Relaxed structures from a DFT study of Cu on C's site in SiC (F-43m)

They can include metastable forms and reference structures, such as a clean host or a free molecule. Learned potentials proposed many of the starting structures, and made any amorphous part.

A periodic cell (C35CuSi36, charge -3), relaxed in DD-RSH-CAM:
72
Lattice="0 -4.3567 8.7134 8.7134 0 4.3567 -4.3567 8.7134 0" pbc="T T T"
Cu 1.115 1.084 1.086
C -1.156 3.349 1.076
Si -2.204 4.388 2.183
Si 0.024 6.495 2.185
Si 2.284 -0.145 2.3
Si -0.089 2.323 2.265
C -1.123 1.102 3.312
C 3.333 1.077 3.333
C 1.1 3.35 3.328
C -1.093 5.438 3.281
C 3.267 5.438 3.264
C 1.093 7.609 3.267
C 1.084 -1.173 3.353
Si 0.002 0.007 4.342
Si 2.185 2.191 4.329
Si 4.385 -0.005 4.383
Si -2.177 2.183 4.368
Si 6.551 2.182 4.356
Si -0.01 4.374 4.389
Si 4.356 4.363 4.354
Si -2.175 6.5 4.399
Si 2.164 6.501 4.355
C 1.094 1.121 5.409
C 3.274 3.273 5.447
C 3.197 7.557 5.448
C 3.277 -1.091 5.452
C 5.478 1.092 5.461
C -1.097 3.273 5.455
C -3.272 5.416 5.484
C 1.079 5.449 5.455
C 5.418 5.469 5.453
Si -0.005 -2.179 6.545
Si 2.185 0.038 6.495
Si 6.568 0.011 6.542
Si -0.005 2.185 6.525
Si 4.37 2.187 6.531
Si 2.175 4.362 6.536
Si 0.013 6.533 6.54
Si 4.339 6.552 6.545
Si -2.185 4.347 6.573
C 1.08 -1.002 7.536
C 5.456 -1.082 7.618
C -1.09 1.098 7.616
C 3.278 1.101 7.608
C -3.279 3.193 7.574
C 1.085 3.264 7.621
C 5.44 3.277 7.631
C 3.257 5.441 7.635
C -1.055 5.452 7.583
Si 2.272 -2.014 8.606
Si 6.525 -2.174 8.712
Si 0.001 0.004 8.704
Si 4.391 0.027 8.697
Si -2.185 2.186 8.716
Si 2.18 2.171 8.701
Si -0.035 4.356 8.709
Si 4.351 4.357 8.722
C 5.414 -3.274 9.784
C 7.617 -1.089 9.801
C 3.347 -1.012 9.802
C 1.119 1.064 9.798
C 5.452 1.099 9.791
C -1.02 3.181 9.806
C 3.257 3.257 9.793
Si 4.338 -2.183 10.885
Si 2.196 -0.015 10.888
Si 6.533 0.01 10.887
Si 4.349 2.149 10.875
Si 2.15 4.351 10.865
C 7.557 -3.273 11.912
C 5.446 -1.088 11.977
Si 4.241 4.24 12.974

A periodic cell (C35CuSi36, charge -2, net moment 1 μB), relaxed in DD-RSH-CAM:
72
Lattice="0 -4.3567 8.7134 8.7134 0 4.3567 -4.3567 8.7134 0" pbc="T T T"
Cu 1.109 1.077 1.089
C -1.142 3.321 1.083
Si -2.202 4.381 2.18
Si 0.014 6.501 2.176
Si 2.317 -0.092 2.334
Si -0.131 2.264 2.301
C 1.089 -1.147 3.332
C -1.151 1.086 3.34
C 1.094 3.316 3.305
C -1.094 5.437 3.276
C 3.259 5.436 3.258
C 1.091 7.609 3.26
C 3.356 1.091 3.353
Si 2.187 2.188 4.34
Si 2.173 6.51 4.348
Si -0.002 0.004 4.35
Si 4.401 -0.005 4.389
Si 6.539 2.183 4.352
Si -0.008 4.363 4.374
Si 4.35 4.362 4.352
Si -2.178 6.507 4.388
C 3.281 -1.093 5.444
C 1.092 1.113 5.417
C -1.099 3.265 5.447
C 3.271 3.273 5.448
C 1.094 5.445 5.434
C 5.419 5.465 5.449
C 3.219 7.586 5.438
C 5.482 1.091 5.47
C -3.276 5.42 5.471
Si -0.014 -2.179 6.532
Si 2.182 0.023 6.498
Si 6.56 0.003 6.547
Si -0.007 2.181 6.527
Si 4.365 2.184 6.533
Si 2.178 4.362 6.532
Si 0.025 6.529 6.516
Si 4.346 6.557 6.536
Si -2.188 4.341 6.551
C 1.079 -1.032 7.55
C -1.034 5.432 7.542
C 5.448 -1.089 7.613
C -1.095 1.094 7.619
C 3.274 1.089 7.606
C -3.288 3.215 7.584
C 1.087 3.26 7.616
C 5.437 3.275 7.63
C 3.259 5.451 7.627
Si 2.298 -2.083 8.556
Si 6.524 -2.172 8.708
Si -0.001 -0.004 8.706
Si 4.373 0.01 8.699
Si -2.192 2.187 8.717
Si 2.178 2.165 8.697
Si 6.514 2.179 8.738
Si -0.031 4.35 8.696
Si 4.344 4.358 8.716
C 5.405 -3.273 9.769
C 3.315 -1.053 9.791
C 7.615 -1.087 9.797
C 1.109 1.064 9.795
C 5.432 1.091 9.802
C -1.044 3.208 9.805
C 3.249 3.257 9.79
Si 2.132 4.353 10.847
Si 4.345 -2.183 10.884
Si 2.186 -0.022 10.879
Si 6.527 0.006 10.888
Si 4.34 2.153 10.876
C 7.531 -3.262 11.889
C 5.439 -1.085 11.978
Si 4.211 4.295 12.931

A periodic cell (C35CuSi36, charge -1, net moment 2 μB), relaxed in DD-RSH-CAM:
72
Lattice="0 -4.3567 8.7134 8.7134 0 4.3567 -4.3567 8.7134 0" pbc="T T T"
Cu 1.091 1.153 1.098
C -1.161 3.338 1.085
Si -2.212 4.392 2.186
Si 0.026 6.498 2.177
Si 2.323 -0.121 2.277
Si -0.187 2.305 2.32
C 1.09 -1.123 3.305
C -1.161 1.088 3.348
C 3.323 1.09 3.31
C 1.091 3.311 3.305
C -1.093 5.446 3.277
C 3.262 5.439 3.264
C 1.092 7.612 3.264
Si 2.18 2.185 4.343
Si 4.216 8.608 4.264
Si -0.002 0.008 4.357
Si 4.39 -0.001 4.378
Si 6.535 2.188 4.359
Si -0.008 4.366 4.378
Si 4.354 4.362 4.353
Si -2.176 6.52 4.384
Si 2.168 6.507 4.351
C 3.28 -1.087 5.444
C 1.093 1.107 5.427
C 3.273 3.269 5.442
C 1.099 5.445 5.438
C 5.418 5.47 5.449
C 5.469 1.095 5.465
C -1.096 3.271 5.455
C -3.271 5.43 5.465
C 3.21 7.58 5.452
Si -0.002 -2.18 6.54
Si 2.187 0.022 6.511
Si -0.003 2.181 6.532
Si 4.362 2.189 6.535
Si 2.184 4.358 6.531
Si 0.033 6.535 6.513
Si 4.342 6.549 6.539
Si 6.546 0.004 6.551
Si -2.181 4.35 6.551
C -1.02 5.433 7.548
C 1.091 -1.051 7.575
C 5.449 -1.086 7.621
C -1.088 1.088 7.62
C 3.278 1.092 7.614
C -3.281 3.23 7.601
C 1.098 3.259 7.616
C 5.436 3.278 7.634
C 3.263 5.447 7.629
Si 2.361 -2.062 8.569
Si 6.532 -2.173 8.71
Si 0.002 -0.006 8.713
Si 4.385 0.022 8.706
Si -2.183 2.175 8.713
Si 2.183 2.168 8.704
Si 6.511 2.19 8.749
Si -0.005 4.346 8.695
Si 4.346 4.358 8.721
C 5.425 -3.272 9.78
C 7.623 -1.091 9.803
C 3.34 -1.039 9.804
C 1.112 1.062 9.798
C 5.439 1.099 9.814
C -1.033 3.203 9.793
C 3.257 3.26 9.8
Si 4.361 -2.177 10.886
Si 2.189 -0.02 10.885
Si 6.534 0.004 10.891
Si 4.344 2.157 10.883
Si 2.149 4.353 10.864
C 7.569 -3.265 11.934
C 5.446 -1.087 11.98

A periodic cell (C35CuSi36, charge +1, net moment 2 μB), relaxed in DD-RSH-CAM:
72
Lattice="0 -4.3567 8.7134 8.7134 0 4.3567 -4.3567 8.7134 0" pbc="T T T"
C -1.158 3.328 1.073
Cu 1.227 1.196 1.209
Si -2.222 4.396 2.188
Si 0.041 6.491 2.184
Si -0.238 2.322 2.314
Si 2.355 -0.228 2.36
C 1.079 -1.155 3.334
C -1.155 1.085 3.327
C 3.308 1.081 3.301
C 1.091 3.268 3.259
C -1.088 5.439 3.275
C 3.263 5.439 3.262
C 1.102 7.617 3.268
Si 2.178 2.175 4.348
Si 2.184 6.523 4.348
Si -0.006 0.003 4.366
Si 4.392 -0.008 4.379
Si 6.51 2.192 4.354
Si -0.005 4.36 4.367
Si 4.349 4.357 4.353
Si -2.173 6.497 4.401
C 3.28 -1.091 5.444
C 1.085 1.109 5.419
C -1.095 3.266 5.448
C 3.266 3.264 5.435
C 1.119 5.443 5.425
C 5.419 5.464 5.445
C 5.457 1.096 5.457
C -3.274 5.425 5.469
C 3.262 7.635 5.461
Si -0.007 -2.168 6.516
Si 2.187 0.041 6.489
Si 6.524 0.01 6.546
Si -0.004 2.18 6.531
Si 4.356 2.188 6.532
Si 2.185 4.35 6.531
Si -2.178 4.352 6.535
Si 0.043 6.538 6.502
Si 4.349 6.534 6.546
C 1.076 -1.03 7.549
C 5.446 -1.089 7.621
C -1.098 1.09 7.616
C 3.27 1.094 7.613
C -3.264 3.273 7.638
C 1.091 3.26 7.617
C 5.432 3.277 7.629
C -1.03 5.431 7.558
C 3.258 5.445 7.625
Si 2.327 -2.026 8.47
Si 6.53 -2.177 8.708
Si -0.004 0.011 8.703
Si 4.367 0.016 8.7
Si -2.18 2.167 8.721
Si 2.181 2.175 8.707
Si 0.01 4.347 8.708
Si 4.344 4.359 8.719
Si 6.494 2.193 8.75
C 5.439 -3.272 9.793
C 3.282 -1.089 9.794
C 7.61 -1.087 9.797
C 1.108 1.064 9.791
C 5.421 1.097 9.827
C -1.029 3.197 9.796
C 3.259 3.267 9.805
Si 4.36 -2.192 10.881
Si 2.18 -0.01 10.874
Si 6.525 0 10.893
Si 4.339 2.173 10.892
Si 2.164 4.355 10.876
C 7.602 -3.245 11.965
C 5.43 -1.09 11.972
Si 4.254 4.302 12.985

A periodic cell (C35CuSi36, net moment 1 μB), relaxed in DD-RSH-CAM:
72
Lattice="0 -4.3567 8.7134 8.7134 0 4.3567 -4.3567 8.7134 0" pbc="T T T"
C -1.17 3.341 1.084
Cu 1.2 1.279 1.219
Si -2.217 4.403 2.192
Si 0.045 6.498 2.186
Si 2.362 -0.167 2.324
Si -0.283 2.284 2.337
C 1.094 -1.128 3.316
C 3.331 1.091 3.316
C 1.092 3.264 3.264
C -1.083 5.446 3.279
C 3.267 5.443 3.267
C 1.109 7.621 3.273
C -1.191 1.076 3.378
Si 8.625 0.001 4.315
Si 2.186 2.178 4.348
Si -0.002 0.007 4.37
Si 4.402 -0.002 4.387
Si 6.521 2.2 4.36
Si 0.002 4.355 4.363
Si 4.355 4.364 4.357
Si -2.165 6.515 4.394
Si 2.197 6.53 4.351
C 3.29 -1.087 5.447
C 1.095 1.108 5.428
C 3.276 3.268 5.442
C 1.133 5.446 5.418
C 5.471 1.099 5.47
C -1.089 3.267 5.453
C -3.265 5.434 5.47
C 5.42 5.475 5.451
C 3.259 7.638 5.462
Si 0.001 -2.167 6.532
Si 2.195 0.032 6.508
Si 0.005 2.182 6.537
Si 4.364 2.191 6.54
Si -2.166 4.353 6.543
Si 2.194 4.357 6.532
Si 0.056 6.534 6.497
Si 4.352 6.552 6.546
Si 6.533 0.007 6.563
C -0.984 5.419 7.524
C 5.448 -1.09 7.625
C 1.094 -1.045 7.566
C -1.087 1.093 7.625
C 3.282 1.094 7.621
C 1.108 3.259 7.62
C 5.436 3.284 7.639
C 3.266 5.455 7.629
C -3.269 3.287 7.652
Si 2.38 -2.079 8.477
Si 6.536 -2.171 8.714
Si 0.007 0.001 8.715
Si 4.374 0.016 8.714
Si -2.175 2.179 8.725
Si 2.194 2.174 8.712
Si 0.018 4.345 8.701
Si 4.35 4.367 8.724
Si 6.491 2.193 8.769
C 5.441 -3.269 9.792
C 3.31 -1.078 9.801
C 7.621 -1.086 9.806
C 1.118 1.065 9.799
C 5.42 1.106 9.846
C -1.019 3.203 9.8
C 3.266 3.273 9.812
Si 4.368 -2.182 10.888
Si 2.189 -0.019 10.878
Si 6.533 0.006 10.9
Si 4.344 2.183 10.91
Si 2.167 4.362 10.88
C 7.595 -3.241 11.961
C 5.439 -1.082 11.98

A periodic cell (C35CuSi36, net moment 1 μB), relaxed in HSE06:
72
Lattice="0 -4.3567 8.7134 8.7134 0 4.3567 -4.3567 8.7134 0" pbc="T T T"
C -1.17 3.34 1.089
Cu 1.199 1.273 1.215
Si -2.221 4.401 2.192
Si 0.045 6.497 2.186
Si 2.348 -0.158 2.305
Si -0.275 2.267 2.326
C 1.097 -1.126 3.314
C 3.326 1.088 3.31
C 1.088 3.259 3.26
C -1.082 5.442 3.276
C 3.267 5.443 3.268
C 1.11 7.621 3.27
C -1.196 1.077 3.38
Si 8.635 0.007 4.324
Si 2.183 2.176 4.346
Si -0.004 0.005 4.367
Si 4.4 -0.003 4.382
Si 6.52 2.201 4.363
Si 0.005 4.355 4.363
Si 4.355 4.364 4.359
Si -2.165 6.515 4.39
Si 2.2 6.535 4.352
C 3.289 -1.088 5.444
C 1.094 1.105 5.426
C 3.274 3.266 5.44
C 1.137 5.447 5.415
C 5.466 1.099 5.467
C -1.087 3.267 5.452
C -3.262 5.437 5.47
C 5.421 5.476 5.45
C 3.262 7.641 5.465
Si 0.006 -2.164 6.531
Si 2.194 0.03 6.505
Si 0.006 2.181 6.535
Si 4.362 2.189 6.54
Si -2.164 4.355 6.541
Si 2.195 4.357 6.531
Si 0.06 6.536 6.493
Si 4.353 6.551 6.548
Si 6.53 0.008 6.561
C -0.98 5.423 7.522
C 5.448 -1.089 7.628
C 1.1 -1.046 7.569
C -1.084 1.091 7.626
C 3.277 1.094 7.622
C 1.108 3.26 7.619
C 5.432 3.282 7.64
C 3.266 5.453 7.631
C -3.264 3.292 7.654
Si 2.371 -2.094 8.49
Si 6.537 -2.171 8.715
Si 0.007 -0.004 8.716
Si 4.374 0.019 8.714
Si -2.173 2.179 8.725
Si 2.19 2.175 8.714
Si 0.019 4.348 8.703
Si 4.351 4.368 8.727
Si 6.487 2.194 8.772
C 5.444 -3.269 9.797
C 3.307 -1.075 9.797
C 7.618 -1.085 9.809
C 1.117 1.062 9.8
C 5.415 1.108 9.85
C -1.017 3.203 9.8
C 3.265 3.273 9.812
Si 4.364 -2.182 10.886
Si 2.188 -0.021 10.881
Si 6.53 0.008 10.902
Si 4.345 2.19 10.916
Si 2.174 4.364 10.885
C 7.601 -3.236 11.967
C 5.437 -1.084 11.98

A periodic cell (C35CuSi36, charge +3), relaxed in HSE06:
72
Lattice="0 -4.3567 8.7134 8.7134 0 4.3567 -4.3567 8.7134 0" pbc="T T T"
C -1.09 3.266 1.091
Si -2.2 4.369 2.207
Si 2.18 4.363 2.183
Si 0.007 6.527 2.19
Si 2.284 -0.107 2.285
Si -0.13 2.306 2.419
C 1.071 -1.081 3.259
C -1.113 1.069 3.305
C 3.258 1.105 3.257
C 1.11 3.286 3.309
C -1.087 5.444 3.271
C 3.267 5.435 3.269
C 1.089 7.618 3.271
Si 2.155 6.496 4.349
Si 0.001 -0.001 4.38
Si 4.363 -0.013 4.362
Si 2.185 2.177 4.387
Si 6.465 2.176 4.362
Si -0.008 4.376 4.392
Si 4.353 4.351 4.363
Si -2.168 6.527 4.366
C 3.271 -1.094 5.446
C -3.264 5.437 5.439
C 5.452 5.437 5.446
C 1.087 1.083 5.455
C 5.435 1.081 5.452
C -1.089 3.267 5.455
C 3.274 3.262 5.452
C 1.102 5.437 5.451
C 3.247 7.582 5.465
Si -0.001 -2.181 6.466
Si 2.206 0.019 6.522
Si 6.526 -0.004 6.535
Si 0.005 2.182 6.542
Si 4.354 2.179 6.545
Si 2.188 4.349 6.544
Si -2.176 4.355 6.529
Si 0.039 6.543 6.513
Si 4.357 6.505 6.542
C 1.088 -1.091 7.623
C 5.454 -1.091 7.625
C -1.09 1.09 7.622
C 3.274 1.082 7.632
C -3.249 3.229 7.603
C 1.095 3.261 7.628
C 5.449 3.258 7.632
C -1.048 5.427 7.603
C 3.271 5.44 7.631
Si 2.418 -2.049 8.582
Si 6.541 -2.184 8.71
Si 4.389 0.02 8.705
Si 0.002 0.068 8.715
Si -2.176 2.156 8.715
Si 2.188 2.18 8.71
Si 4.352 4.346 8.71
Si 0.032 4.352 8.713
Si 6.512 2.188 8.752
Cu 0.307 -2.484 9.02
C 5.456 -3.269 9.808
C 3.305 -1.071 9.824
C 7.619 -1.089 9.8
C 1.095 1.094 9.809
C 5.45 1.081 9.817
C -1.097 3.277 9.784
C 3.273 3.259 9.807
Si 4.382 -2.181 10.894
Si 6.539 -0.004 10.898
Si 4.346 2.142 10.869
Si 2.166 4.329 10.874
C 7.621 -3.267 11.982
C 5.444 -1.087 11.983
Si 4.226 4.116 12.94

A periodic cell (C35CuSi36, charge +3), relaxed in DD-RSH-CAM:
72
Lattice="0 -4.3567 8.7134 8.7134 0 4.3567 -4.3567 8.7134 0" pbc="T T T"
C -1.09 3.266 1.094
Si -2.202 4.371 2.208
Si 2.179 4.364 2.182
Si 0.004 6.528 2.188
Si 2.274 -0.097 2.274
Si -0.139 2.315 2.43
C 1.07 -1.081 3.259
C -1.115 1.068 3.307
C 3.258 1.106 3.256
C 1.111 3.288 3.31
C -1.088 5.445 3.272
C 3.267 5.434 3.269
C 1.088 7.617 3.269
Si 2.153 6.495 4.348
Si 0.001 -0.002 4.381
Si 4.362 -0.012 4.36
Si 2.186 2.177 4.386
Si 6.469 2.175 4.363
Si -0.009 4.378 4.393
Si 4.353 4.351 4.363
Si -2.169 6.529 4.365
C 3.272 -1.093 5.445
C -3.264 5.438 5.439
C 5.451 5.438 5.446
C 1.087 1.084 5.455
C 5.435 1.081 5.452
C -1.089 3.266 5.456
C 3.274 3.263 5.452
C 1.103 5.437 5.45
C 3.245 7.581 5.466
Si 0 -2.182 6.471
Si 2.207 0.021 6.52
Si 6.524 -0.003 6.534
Si 0.005 2.182 6.543
Si 4.354 2.18 6.544
Si 2.188 4.349 6.544
Si -2.176 4.356 6.528
Si 0.041 6.545 6.511
Si 4.357 6.506 6.542
C 1.091 -1.09 7.623
C 5.454 -1.091 7.625
C -1.088 1.088 7.623
C 3.275 1.083 7.631
C -3.247 3.227 7.601
C 1.095 3.261 7.627
C 5.448 3.258 7.633
C -1.047 5.426 7.601
C 3.271 5.44 7.631
Si 2.429 -2.04 8.573
Si 6.541 -2.184 8.71
Si 4.391 0.021 8.704
Si 0.004 0.063 8.717
Si -2.175 2.155 8.715
Si 2.187 2.179 8.71
Si 4.352 4.347 8.711
Si 0.031 4.351 8.713
Si 6.51 2.188 8.754
Cu 0.322 -2.499 9.035
C 5.456 -3.269 9.807
C 3.307 -1.069 9.825
C 7.62 -1.09 9.801
C 1.095 1.094 9.808
C 5.45 1.081 9.818
C -1.098 3.277 9.783
C 3.273 3.258 9.806
Si 4.382 -2.181 10.896
Si 6.54 -0.005 10.9
Si 4.345 2.14 10.867
Si 2.164 4.328 10.872
C 7.621 -3.27 11.982
C 5.445 -1.088 11.984
Si 4.217 4.106 12.932
